Relaxed structures from a DFT study of Y on Si's site in ZrSiO4 (I41/amd)

They can include metastable forms and reference structures, such as a clean host or a free molecule. Learned potentials proposed many of the starting structures, and made any amorphous part.

A periodic cell (O64Si15YZr16, charge -1), relaxed in r2SCAN:
96
Lattice="6.6226 -6.6226 5.988 6.6226 6.6226 5.988 -6.6226 -6.6226 5.988" pbc="T T T"
O -1.205 -1.613 2.655
O 1.241 -1.6 2.716
Si -0.009 -1.646 3.746
O 1.446 1.2 3.781
Zr 3.383 1.601 3.912
O 3.322 -2.909 4.196
O 3.439 -0.488 4.153
O -0.008 -2.902 4.787
O -0.134 -0.511 4.901
Zr 0 -4.97 5.239
Si 3.298 -1.668 5.238
O 4.454 -5.095 5.57
O 2.065 -4.975 5.691
O -4.575 -4.914 5.708
O -2.11 -4.923 5.697
O 4.596 1.641 5.734
O 2.145 1.77 5.877
O 2.057 -1.642 6.278
O 4.475 -1.53 6.326
Zr 6.562 -1.597 6.577
Si 3.323 -4.974 6.729
O 6.161 -3.529 6.714
Zr -0.023 -1.687 6.73
Zr 6.626 5.087 6.706
Si -3.331 -4.996 6.754
Si 3.4 1.688 6.84
O 6.652 -6.168 6.963
O -0.007 -6.182 7.133
O 0.005 -3.759 7.146
O 6.65 0.463 7.176
O 6.641 2.915 7.181
O -3.296 -6.23 7.787
O 3.367 -6.171 7.82
O 3.366 -3.725 7.76
O -3.553 -3.822 7.879
O 3.355 0.454 7.886
O 3.451 2.909 7.893
Zr -3.304 -8.289 8.234
Zr 3.342 -8.246 8.233
Si 0.041 -4.974 8.229
Y 7.116 -4.525 8.211
Zr 3.301 -1.648 8.231
Si 6.617 1.69 8.236
O -1.203 -8.233 8.58
O 1.253 -8.146 8.58
O 7.768 -1.911 8.591
O -1.251 -1.72 8.642
O 1.206 -1.691 8.625
O 5.358 -1.627 8.68
O 1.268 -4.953 9.282
O -1.186 -4.947 9.291
O 5.409 1.647 9.332
O 7.832 1.663 9.32
O 5.446 -4.914 9.488
Si 0.028 -8.196 9.63
Zr 3.453 -4.959 9.75
Si -0.013 -1.678 9.694
Si 6.593 -1.681 9.712
Zr 9.901 1.633 9.731
Zr 3.305 1.675 9.767
O 3.294 -2.864 10.139
O 9.847 -0.482 10.112
O 3.287 -9.48 10.159
O 3.341 -7.051 10.179
O 9.952 -2.898 10.163
O 3.273 -0.417 10.194
O 0.097 -9.453 10.594
O -0.014 -7.001 10.737
O -0.02 -0.429 10.697
O 0.008 -2.866 10.794
O 6.67 -2.906 10.779
O 6.67 -0.451 10.764
Zr -0.083 -11.563 11.149
Si 3.293 -8.276 11.235
Zr 0.065 -4.914 11.226
Si 3.303 -1.663 11.226
Si 9.933 -1.671 11.219
Zr 6.656 -5.039 11.297
O 2.109 -4.957 11.655
O 4.544 -4.986 11.747
O 4.483 -8.363 12.341
O 2.066 -8.26 12.291
O 2.1 -1.68 12.312
O 4.546 -1.684 12.262
O 8.732 -1.672 12.299
O 11.159 -1.632 12.272
Zr 6.64 -1.661 12.688
Si 3.296 -4.98 12.754
O 6.627 -6.214 13.19
O 6.629 -3.73 13.171
O 3.251 -6.217 13.808
O 3.282 -3.762 13.825
Zr 3.285 -8.303 14.221
Si 6.632 -4.961 14.219
O 5.376 -4.97 15.246
O 7.858 -4.962 15.275

A periodic cell (O64Si15YZr16, charge +1), relaxed in r2SCAN:
96
Lattice="6.6226 -6.6226 5.988 6.6226 6.6226 5.988 -6.6226 -6.6226 5.988" pbc="T T T"
O -1.247 -1.733 2.713
O 1.198 -1.614 2.713
O 1.471 1.203 3.726
Si -0.028 -1.679 3.784
Zr 3.454 1.561 3.916
O 3.284 -2.924 4.162
O 3.394 -0.513 4.167
O -0.006 -2.926 4.822
O -0.104 -0.525 4.922
Zr -0.004 -4.975 5.239
Si 3.261 -1.703 5.239
O 4.436 -5.082 5.55
O 2.039 -4.971 5.654
O -2.211 -4.949 5.651
O 4.648 1.637 5.738
O 2.202 1.706 5.846
O -4.804 -4.991 6.069
O 2.041 -1.691 6.315
O 4.452 -1.553 6.306
Zr 6.521 -1.521 6.561
Si 3.285 -4.994 6.692
Si -3.339 -5.031 6.799
O 6.131 -3.491 6.76
Zr -0.029 -1.669 6.791
Si 3.448 1.66 6.829
Zr 6.581 5.027 6.836
O -0.024 -6.168 7.137
O 6.69 0.512 7.136
O -0.015 -3.741 7.161
O 6.652 2.942 7.188
O 6.169 -6.024 7.631
O -3.188 -6.239 7.846
O 3.242 -6.212 7.764
O 3.352 -3.767 7.759
O -3.439 -3.807 7.9
O 3.376 0.438 7.882
O 3.452 2.881 7.881
Zr -3.312 -8.309 8.226
Zr 3.301 -8.286 8.233
Si 0.045 -4.957 8.227
Y 7.441 -4.189 8.2
Zr 3.281 -1.662 8.234
Si 6.644 1.698 8.234
O -1.218 -8.222 8.579
O 1.227 -8.151 8.576
O 7.78 -1.823 8.57
O 5.351 -1.538 8.626
O -1.228 -1.586 8.72
O 1.2 -1.589 8.715
O 5.561 -5.396 8.852
O -1.138 -4.913 9.329
O 1.295 -4.943 9.268
O 5.429 1.632 9.32
O 7.855 1.652 9.302
Si 0.007 -8.151 9.628
Zr 3.385 -5.01 9.627
Si 6.562 -1.689 9.674
Zr 3.334 1.647 9.718
Zr 9.92 1.627 9.671
Si -0.007 -1.548 9.812
O 3.322 -7.087 10.149
O 3.316 -2.884 10.114
O 9.847 -0.475 10.113
O 3.228 -9.533 10.186
O 9.952 -2.907 10.157
O 3.239 -0.42 10.208
O 6.59 -3.091 10.505
O 0.048 -9.395 10.619
O -0.011 -6.952 10.724
O 6.65 -0.529 10.795
O 0.009 -2.795 10.852
O -0.03 -0.348 10.94
Zr -0.152 -11.408 11.174
Si 3.28 -8.303 11.236
Zr 0.113 -4.862 11.217
Si 3.279 -1.684 11.225
Si 9.916 -1.682 11.216
Zr 6.805 -5.1 11.278
O 4.623 -4.997 11.515
O 2.177 -4.956 11.598
O 4.542 -1.715 12.242
O 4.493 -8.361 12.335
O 2.057 -8.28 12.3
O 2.079 -1.652 12.337
O 8.688 -1.733 12.268
O 11.129 -1.639 12.305
Si 3.422 -4.975 12.64
Zr 6.613 -1.651 12.71
O 6.681 -3.726 13.124
O 6.684 -6.181 13.193
O 3.375 -6.197 13.73
O 3.382 -3.769 13.737
Zr 3.332 -8.262 14.22
Si 6.677 -4.924 14.224
O 5.413 -4.919 15.246
O 7.871 -4.922 15.334

A periodic cell (O64Si15YZr16, charge +3), relaxed in r2SCAN:
96
Lattice="6.6226 -6.6226 5.988 6.6226 6.6226 5.988 -6.6226 -6.6226 5.988" pbc="T T T"
O -1.202 -1.563 2.61
O 1.204 -1.603 2.643
O 1.415 1.311 3.584
Si -0.014 -1.627 3.731
Zr 3.456 1.505 3.903
O 3.298 -2.958 4.165
O 3.367 -0.54 4.178
O -0.03 -2.884 4.762
O -0.079 -0.463 4.852
Zr 0.003 -4.95 5.24
Si 3.272 -1.746 5.241
O 4.464 -5.17 5.549
O -2.209 -4.991 5.607
O 2.054 -4.994 5.647
O 4.64 1.607 5.719
O 2.191 1.634 5.779
O -4.829 -5.005 6.141
O 2.054 -1.708 6.308
O 4.487 -1.656 6.31
Zr 6.497 -1.449 6.649
Si 3.293 -5.024 6.694
Zr -0.016 -1.651 6.73
Si -3.298 -5.08 6.778
Si 3.423 1.633 6.793
Zr 6.628 4.84 6.755
O 5.987 -3.848 6.937
O -0.043 -3.74 7.136
O 6.689 0.487 7.127
O -0.024 -6.182 7.151
O 6.651 2.875 7.154
O -3.16 -6.269 7.846
O 3.288 -6.212 7.809
O 3.317 -3.783 7.75
O 3.434 2.864 7.838
O 5.83 -5.174 7.879
O -3.291 -3.816 7.853
O 3.388 0.41 7.85
Zr -3.29 -8.341 8.22
Zr 3.296 -8.292 8.231
Si 0.003 -4.957 8.208
Y 7.759 -3.898 8.161
Zr 3.266 -1.695 8.233
Si 6.658 1.669 8.238
O -1.208 -8.316 8.631
O 7.789 -1.685 8.59
O 5.384 -1.578 8.623
O 1.223 -8.275 8.652
O -1.2 -1.594 8.707
O 1.213 -1.604 8.682
O 5.423 -4.89 9.156
O -1.165 -4.939 9.326
O 1.235 -4.941 9.269
O 5.437 1.631 9.293
O 7.864 1.643 9.294
Si -0.002 -8.261 9.703
Zr 3.266 -4.994 9.69
Si 6.574 -1.609 9.721
Zr 3.376 1.629 9.674
Zr 9.916 1.608 9.677
Si 0.024 -1.593 9.78
O 3.304 -2.881 10.111
O 9.878 -2.927 10.127
O 9.878 -0.492 10.105
O 3.277 -9.551 10.166
O 3.273 -7.099 10.177
O 3.251 -0.423 10.194
O 6.692 -2.948 10.626
O -0.026 -9.453 10.82
O -0.011 -7.018 10.76
O 0.027 -2.852 10.807
O 6.621 -0.439 10.811
O 0.012 -0.408 10.932
Zr -0.117 -11.537 11.055
Si 3.264 -8.335 11.241
Zr 6.772 -5.03 11.236
Zr 0.079 -4.919 11.177
Si 3.304 -1.683 11.219
Si 9.916 -1.704 11.208
O 4.599 -4.976 11.534
O 2.14 -4.965 11.617
O 2.032 -8.415 12.329
O 4.495 -8.321 12.319
O 2.094 -1.682 12.314
O 4.556 -1.719 12.252
O 8.714 -1.684 12.301
O 11.161 -1.677 12.261
Si 3.404 -4.973 12.649
Zr 6.624 -1.659 12.72
O 6.686 -6.192 13.148
O 6.704 -3.741 13.102
O 3.353 -6.203 13.727
O 3.363 -3.781 13.751
Zr 3.417 -8.218 14.221
Si 6.689 -4.948 14.176
O 5.43 -4.951 15.217
O 7.869 -4.938 15.319

A periodic cell (O64Si15YZr16, atomic moments summing to 0.9 μB), relaxed in r2SCAN:
96
Lattice="6.6226 -6.6226 5.988 6.6226 6.6226 5.988 -6.6226 -6.6226 5.988" pbc="T T T"
O -1.216 -1.608 2.67
O 1.227 -1.596 2.707
O 1.394 1.311 3.689
Si -0.011 -1.639 3.751
Zr 3.358 1.605 3.872
O 3.34 -2.903 4.204
O 3.392 -0.474 4.173
O -0.007 -2.888 4.802
O -0.094 -0.495 4.892
Zr 0.001 -4.961 5.264
Si 3.316 -1.668 5.253
O 4.488 -5.076 5.593
O -4.557 -4.979 5.662
O 2.076 -4.978 5.702
O -2.106 -4.933 5.708
O 4.588 1.642 5.723
O 2.131 1.684 5.837
O 2.083 -1.663 6.308
O 4.514 -1.542 6.331
O 6.363 -3.423 6.48
Si 3.335 -4.99 6.736
Zr -0.022 -1.695 6.719
Zr 6.583 -1.41 6.726
Zr 6.621 5.101 6.73
Si -3.346 -5.004 6.751
Si 3.384 1.662 6.822
O 6.639 -6.123 6.977
O -0.001 -6.202 7.154
O 0.004 -3.77 7.153
O 6.643 0.55 7.225
O 6.628 2.973 7.192
O -3.282 -6.226 7.802
O 3.339 -6.186 7.828
O -3.57 -3.806 7.845
O 3.412 -3.74 7.77
O 3.388 0.433 7.879
O 3.405 2.89 7.875
Zr -3.32 -8.287 8.244
Zr 3.334 -8.261 8.242
Si 0.026 -4.986 8.236
Y 6.943 -4.421 8.214
Zr 3.288 -1.662 8.242
Si 6.619 1.788 8.279
O -1.218 -8.236 8.617
O 1.234 -8.197 8.622
O 7.777 -1.853 8.617
O -1.246 -1.738 8.64
O 1.207 -1.713 8.627
O 5.398 -1.681 8.66
O -1.197 -4.958 9.3
O 1.244 -4.964 9.302
O 7.834 1.711 9.347
O 5.407 1.696 9.353
O 5.386 -4.935 9.503
Si 0.005 -8.217 9.664
Si -0.012 -1.722 9.687
Si 6.602 -1.668 9.749
Zr 9.912 1.635 9.75
Zr 3.401 -4.976 9.771
Zr 3.314 1.661 9.765
O 3.285 -2.877 10.149
O 9.861 -0.482 10.131
O 3.275 -9.493 10.169
O 3.313 -7.063 10.18
O 9.944 -2.902 10.17
O 3.307 -0.44 10.179
O 0.105 -9.602 10.508
O -0.011 -0.486 10.711
O -0.023 -7.052 10.794
O 0.001 -2.89 10.797
O 6.661 -2.914 10.778
O 6.645 -0.439 10.783
Zr -0.036 -11.69 11.105
Si 3.272 -8.283 11.242
Zr 0.039 -4.89 11.223
Si 3.304 -1.671 11.234
Si 9.928 -1.677 11.233
Zr 6.628 -5.045 11.292
O 2.079 -4.965 11.676
O 4.52 -5.001 11.756
O 4.471 -8.348 12.34
O 2.036 -8.236 12.294
O 2.091 -1.665 12.311
O 4.541 -1.699 12.281
O 8.717 -1.681 12.309
O 11.158 -1.64 12.286
Zr 6.629 -1.675 12.711
Si 3.276 -4.985 12.771
O 6.619 -6.239 13.168
O 6.624 -3.751 13.172
O 3.222 -6.222 13.826
O 3.277 -3.762 13.837
Zr 3.3 -8.306 14.231
Si 6.624 -4.997 14.201
O 5.374 -5.041 15.233
O 7.863 -5.036 15.245

A periodic cell (O64Si15YZr16, charge +2, atomic moments summing to 0.9 μB), relaxed in r2SCAN:
96
Lattice="6.6226 -6.6226 5.988 6.6226 6.6226 5.988 -6.6226 -6.6226 5.988" pbc="T T T"
O -1.22 -1.68 2.654
O 1.191 -1.589 2.657
O 1.432 1.249 3.665
Si -0.017 -1.663 3.753
Zr 3.438 1.535 3.91
O 3.287 -2.938 4.157
O 3.367 -0.524 4.168
O 0.001 -2.912 4.786
O -0.102 -0.5 4.881
Zr 0.006 -4.962 5.237
Si 3.254 -1.723 5.233
O 4.476 -5.113 5.579
O -2.209 -4.956 5.629
O 2.061 -4.968 5.662
O 4.634 1.621 5.728
O 2.193 1.673 5.823
O -4.817 -5.02 6.108
O 2.042 -1.702 6.314
O 4.457 -1.599 6.295
Zr 6.506 -1.544 6.553
Si 3.305 -5.002 6.707
Si -3.323 -5.051 6.785
O 6.184 -3.578 6.782
Zr -0.023 -1.656 6.765
Si 3.432 1.648 6.818
Zr 6.61 4.872 6.771
O -0.031 -6.162 7.128
O -0.032 -3.731 7.149
O 6.682 0.464 7.126
O 6.662 2.876 7.165
O -3.175 -6.248 7.843
O 3.263 -6.205 7.8
O 3.367 -3.777 7.78
O -3.391 -3.807 7.875
O 3.382 0.425 7.869
O 3.449 2.877 7.861
O 5.954 -5.774 8
Zr -3.303 -8.316 8.219
Zr 3.303 -8.282 8.22
Si 0.005 -4.95 8.21
Y 7.586 -4.022 8.21
Zr 3.282 -1.674 8.234
Si 6.656 1.64 8.231
O -1.216 -8.231 8.565
O 1.229 -8.16 8.568
O 7.794 -1.756 8.581
O 5.362 -1.568 8.621
O -1.214 -1.579 8.716
O 1.206 -1.589 8.706
O 5.474 -5.237 9.136
O -1.168 -4.922 9.321
O 1.24 -4.941 9.27
O 5.44 1.623 9.306
O 7.865 1.629 9.296
Si 0.006 -8.165 9.611
Zr 3.274 -4.998 9.684
Si 6.567 -1.64 9.685
Zr 3.359 1.639 9.699
Zr 9.928 1.618 9.688
Si 0.006 -1.552 9.804
O 3.301 -2.885 10.114
O 9.927 -2.916 10.144
O 9.873 -0.477 10.111
O 3.252 -9.536 10.164
O 3.306 -7.091 10.161
O 3.25 -0.42 10.198
O 6.64 -3.021 10.545
O 0.035 -9.399 10.619
O -0.021 -6.976 10.716
O 0.014 -2.827 10.826
O 6.642 -0.48 10.796
O -0.01 -0.376 10.96
Zr -0.112 -11.408 11.129
Si 3.28 -8.318 11.234
Zr 0.076 -4.913 11.202
Si 3.293 -1.68 11.216
Si 9.925 -1.69 11.207
Zr 6.786 -5.063 11.264
O 4.596 -4.976 11.537
O 2.145 -4.964 11.615
O 4.549 -1.717 12.238
O 2.053 -8.338 12.3
O 4.499 -8.345 12.326
O 2.09 -1.681 12.32
O 8.708 -1.71 12.272
O 11.151 -1.651 12.284
Si 3.403 -4.972 12.655
Zr 6.624 -1.647 12.685
O 6.689 -3.724 13.116
O 6.68 -6.177 13.171
O 3.364 -6.198 13.735
O 3.36 -3.772 13.75
Zr 3.366 -8.242 14.219
Si 6.683 -4.927 14.206
O 5.422 -4.926 15.236
O 7.878 -4.925 15.321

A periodic cell (O64Si15YZr16, atomic moments summing to 0.9 μB), relaxed in r2SCAN:
96
Lattice="6.6226 -6.6226 5.988 6.6226 6.6226 5.988 -6.6226 -6.6226 5.988" pbc="T T T"
O -1.253 -1.695 2.681
O 1.171 -1.441 2.656
Si -0.036 -1.642 3.742
Zr 3.566 1.673 3.744
O 3.244 -2.84 4.147
O 3.354 -0.403 4.178
O 0.027 -2.883 4.785
O -0.025 -0.439 4.839
Zr 0.009 -4.982 5.229
Si 3.302 -1.633 5.235
O 4.472 -4.914 5.603
O -4.571 -5.01 5.698
O -2.093 -5.003 5.698
O 2.079 -4.976 5.689
O 4.508 1.662 5.669
O 1.951 1.483 6.046
O 4.521 -1.666 6.297
O 2.092 -1.63 6.31
Zr 6.571 4.922 6.632
Si -3.325 -4.969 6.723
Si 3.326 -4.977 6.743
Zr 0.001 -1.677 6.715
Zr 6.604 -1.743 6.693
O 6.334 -6.356 6.831
Si 3.369 1.626 6.82
O 6.621 -3.724 6.961
O 0.057 -6.196 7.132
O 0.047 -3.768 7.129
O 6.614 0.403 7.177
O 6.618 2.842 7.178
O 3.363 -6.213 7.787
O -3.366 -3.771 7.821
O 3.362 -3.768 7.819
O -3.5 -6.146 7.851
O 3.423 0.407 7.872
O 3.362 2.857 7.859
Zr -3.338 -8.29 8.243
Zr 3.304 -8.287 8.233
Si 0.14 -4.981 8.199
Zr 3.325 -1.696 8.236
Si 6.599 1.62 8.244
Y 7.185 -5.226 8.271
O 1.207 -8.252 8.626
O -1.251 -8.202 8.635
O -1.227 -1.76 8.602
O 1.23 -1.754 8.609
O 7.844 -1.781 8.702
O 5.398 -1.689 8.654
O -1.095 -5.001 9.254
O 1.318 -4.987 9.293
O 5.392 1.644 9.334
O 7.82 1.635 9.319
O 5.466 -5.003 9.506
Si -0.017 -8.254 9.69
Zr 3.443 -4.985 9.748
Si -0.001 -1.736 9.661
Si 6.598 -1.695 9.741
Zr 3.295 1.634 9.755
Zr 9.894 1.656 9.765
O 8.184 -4.772 10.052
O 10.042 -2.883 10.145
O 3.268 -9.525 10.181
O 3.309 -7.077 10.158
O 3.329 -2.894 10.177
O 3.275 -0.454 10.166
O 9.915 -0.45 10.167
O 0.008 -0.484 10.644
O -0.03 -9.5 10.697
O -0.002 -7.055 10.787
O -0.015 -2.941 10.762
O 6.617 -0.442 10.781
O 6.516 -2.857 10.877
Zr -0.081 -11.609 11.174
Si 3.293 -8.291 11.232
Zr 0.07 -5.011 11.248
Si 3.288 -1.669 11.236
Si 9.922 -1.682 11.222
Zr 6.507 -4.959 11.369
O 2.068 -4.983 11.676
O 4.467 -4.971 11.752
O 2.086 -8.265 12.314
O 4.518 -8.308 12.294
O 2.066 -1.694 12.301
O 8.69 -1.717 12.275
O 11.117 -1.731 12.303
O 4.485 -1.604 12.333
Zr 6.605 -1.651 12.714
Si 3.239 -4.973 12.783
O 6.516 -6.226 13.218
O 6.54 -3.737 13.219
O 3.254 -6.194 13.841
O 3.234 -3.742 13.832
Zr 3.299 -8.272 14.228
Si 6.586 -4.983 14.254
O 5.349 -4.969 15.294
O 7.839 -4.987 15.275

A periodic cell (O64Si15YZr16, charge -1), relaxed in r2SCAN:
96
Lattice="6.6226 -6.6226 5.988 6.6226 6.6226 5.988 -6.6226 -6.6226 5.988" pbc="T T T"
O -1.218 -1.59 2.669
O 1.22 -1.589 2.669
Si 0.001 -1.639 3.733
Zr 3.329 1.654 3.848
O 3.314 -2.872 4.175
O 3.348 -0.44 4.175
O 0.001 -2.879 4.786
O -0.002 -0.448 4.841
Zr 0 -4.969 5.239
Si 3.316 -1.654 5.239
O -4.521 -4.971 5.638
O 4.523 -4.966 5.64
O -2.09 -4.968 5.691
O 2.091 -4.97 5.691
O 4.565 1.655 5.707
O 2.113 1.658 5.87
O 2.097 -1.654 6.302
O 4.529 -1.626 6.305
Zr 6.624 -1.639 6.63
Zr 6.624 4.947 6.63
Si -3.329 -4.969 6.745
Si 3.33 -4.969 6.745
Zr 0.001 -1.676 6.705
O 6.62 -6.343 6.779
O 6.63 -3.593 6.78
Si 3.379 1.655 6.823
O 0 -6.178 7.131
O 0.001 -3.76 7.131
O 6.623 0.439 7.182
O 6.625 2.871 7.184
O -3.376 -6.189 7.808
O 3.38 -6.188 7.809
O -3.379 -3.751 7.809
O 3.377 -3.75 7.81
O 3.405 0.424 7.871
O 3.408 2.884 7.873
Zr -3.325 -8.265 8.234
Zr 3.327 -8.265 8.233
Si 0 -4.969 8.217
Y 6.62 -4.968 8.234
Zr 3.327 -1.672 8.233
Si 6.624 1.654 8.248
O -1.23 -8.185 8.592
O 1.231 -8.184 8.594
O -1.229 -1.753 8.594
O 1.231 -1.753 8.593
O 5.405 -1.725 8.657
O 7.843 -1.721 8.656
O -1.216 -4.969 9.283
O 1.216 -4.969 9.283
O 5.414 1.653 9.335
O 7.832 1.653 9.336
Si 0 -8.213 9.642
Si 0.001 -1.724 9.643
O 5.247 -4.967 9.688
O 7.998 -4.979 9.685
Si 6.624 -1.676 9.721
Zr 3.292 -4.968 9.836
Zr 3.33 1.654 9.761
Zr 9.917 1.654 9.761
O 3.31 -9.495 10.163
O 3.28 -7.063 10.162
O 3.278 -2.874 10.162
O 9.966 -2.874 10.161
O 3.311 -0.442 10.163
O 9.939 -0.442 10.164
O -0.001 -9.479 10.595
O 0.003 -0.458 10.595
O 0 -7.027 10.759
O 0.001 -2.91 10.76
O 6.627 -2.869 10.826
O 6.623 -0.437 10.775
Zr 0.001 -11.591 11.105
Si 3.309 -8.276 11.227
Zr 0 -4.969 11.227
Si 3.308 -1.661 11.227
Si 9.939 -1.661 11.227
Zr 6.624 -4.97 11.347
O 2.059 -4.968 11.694
O 4.512 -4.969 11.861
O 4.527 -8.278 12.291
O 2.095 -8.246 12.291
O 2.096 -1.689 12.292
O 4.527 -1.661 12.29
O 8.72 -1.659 12.291
O 11.152 -1.692 12.291
Zr 6.624 -1.64 12.694
Si 3.245 -4.969 12.812
O 6.625 -6.216 13.191
O 6.624 -3.722 13.191
O 3.216 -6.199 13.861
O 3.215 -3.738 13.861
Zr 3.297 -8.295 14.221
Si 6.624 -4.968 14.221
O 5.376 -4.969 15.251
O 7.871 -4.967 15.251

A periodic cell (O64Si15YZr16, charge -1), relaxed in r2SCAN:
96
Lattice="6.6226 -6.6226 5.988 6.6226 6.6226 5.988 -6.6226 -6.6226 5.988" pbc="T T T"
O 1.211 -1.494 2.624
O -1.216 -1.591 2.651
Si 0.006 -1.611 3.708
Zr 3.362 1.69 3.844
O 3.288 -2.837 4.141
O 3.365 -0.41 4.16
O 0.035 -2.84 4.765
O 0.005 -0.379 4.769
Zr 0.008 -4.948 5.223
Si 3.329 -1.628 5.22
O -4.53 -4.974 5.648
O 4.505 -4.89 5.594
O -2.088 -4.952 5.674
O 2.09 -4.964 5.677
O 4.585 1.677 5.698
O 2.128 1.655 5.87
O 2.108 -1.607 6.276
O 4.543 -1.641 6.288
Zr 6.63 4.909 6.574
O 6.433 -6.399 6.663
Si -3.321 -4.941 6.734
Si 3.337 -4.94 6.724
Zr 6.636 -1.708 6.665
Zr 0.017 -1.643 6.678
Si 3.398 1.668 6.815
O 6.639 -3.685 6.885
O 0.006 -6.159 7.123
O 0.011 -3.74 7.109
O 6.635 0.419 7.17
O 6.646 2.858 7.165
O -3.4 -6.154 7.81
O 3.43 -6.166 7.783
O -3.328 -3.719 7.79
O 3.346 -3.726 7.792
O 3.432 0.437 7.863
O 3.414 2.898 7.865
Zr 3.335 -8.252 8.216
Zr -3.31 -8.244 8.22
Y 6.716 -5.214 8.246
Si 0.025 -4.945 8.203
Zr 3.344 -1.658 8.216
Si 6.632 1.639 8.23
O 1.251 -1.774 8.546
O -1.219 -8.196 8.607
O 1.238 -8.195 8.605
O -1.209 -1.74 8.565
O 5.418 -1.702 8.653
O 7.861 -1.691 8.658
O -1.189 -4.956 9.273
O 1.244 -4.967 9.265
O 5.424 1.674 9.32
O 7.842 1.664 9.316
O 5.299 -4.804 9.622
Si 0.031 -1.729 9.602
Si 0.011 -8.226 9.662
O 8.04 -4.789 9.692
Si 6.636 -1.651 9.717
Zr 3.333 1.67 9.749
Zr 9.922 1.678 9.739
Zr 3.338 -4.939 9.801
O 3.307 -7.039 10.141
O 9.987 -2.841 10.142
O 3.321 -0.421 10.147
O 3.313 -9.476 10.155
O 3.284 -2.85 10.156
O 9.965 -0.414 10.155
O 0.083 -0.446 10.516
O 0.008 -9.475 10.654
O 0.018 -2.914 10.725
O 0.013 -7.038 10.769
O 6.626 -0.401 10.762
O 6.637 -2.805 10.861
Zr -0.014 -11.596 11.104
Si 3.319 -8.251 11.212
Zr 0.028 -4.992 11.212
Si 3.319 -1.634 11.215
Si 9.947 -1.638 11.214
Zr 6.648 -4.893 11.329
O 2.084 -4.955 11.668
O 4.531 -4.965 11.813
O 2.107 -8.241 12.283
O 4.546 -8.244 12.264
O 2.104 -1.658 12.279
O 11.155 -1.725 12.275
O 4.531 -1.622 12.291
O 8.73 -1.617 12.284
Zr 6.634 -1.609 12.698
Si 3.271 -4.953 12.781
O 6.64 -6.193 13.168
O 6.631 -3.701 13.183
O 3.241 -6.177 13.839
O 3.237 -3.716 13.827
Zr 3.315 -8.274 14.208
Si 6.639 -4.954 14.208
O 5.388 -4.947 15.235
O 7.882 -4.933 15.242
